Co6NiPd (Pmm2)

Co6NiPd was derived from Co3Pd (Imm2; itself made from Co by substitution) by making a 1 + 1 superlattice of Pd and Ni (010) planes ({0001} on the underlying hexagonal axes).

How was it computed?
The geometry is from PBEsol (VASP, 450 eV cutoff) under symmetry constraints. Single-point runs followed with r2SCAN+rVV10 (VASP). Values from the machine-learned potential SevenNet-l3i5 follow a separate relaxation.

Computing times, on virtual CPUs of a shared Intel Xeon server
Method | k-points | One run
PBEsol (VASP) | 14×8×4 | 2.2 min on 6 CPUs
r2SCAN+rVV10 (VASP) | 14×8×4 | 12 min on 6 CPUs
SevenNet-l3i5 | n/a | under 1 s on 1 CPU
One run is the wall time to compute the 8-atom cell from scratch, at fixed geometry with those k-points, plus any analysis of its bands, orbitals and charges, which differs between methods.

The spins were started parallel, and another order may lie lower. The k-mesh alone can make changes of about 3% in the density of states, so its trend here is hardly resolved.

What does the calculation predict?
Property | Method and value
Formation energy (eV/atom) | PBEsol gives 0.052, SevenNet-l3i5 gives 0.039
Spin moment per atom (μB) | PBEsol gives 1.37, r2SCAN+rVV10 gives 1.50
Volume per atom (Å³) | PBEsol gives 10.97, SevenNet-l3i5 gives 11.52
Bulk modulus (GPa) | SevenNet-l3i5 gives 187

It has no band gap in PBEsol, and the states at the Fermi level are mainly Co d.

What is known of its stability?
At 0 K, SevenNet-l3i5 finds no imaginary vibration in a supercell of 64 atoms. In PBEsol it is unstable against its elements.

Where are the atoms?
{"space_group": "Pmm2 (No. 25)", "abc_angstrom": [2.516, 8.051, 4.334], "angles": [90, 90, 90], "sites": [["Co", "2g", 0, 0.2459, 0.6734], ["Co", "2h", 0.5, 0.239, 0.1634], ["Co", "1a", 0, 0, 0.3348], ["Co", "1d", 0.5, 0.5, 0.8325], ["Ni", "1c", 0.5, 0, 0.8292], ["Pd", "1b", 0, 0.5, 0.3301]]}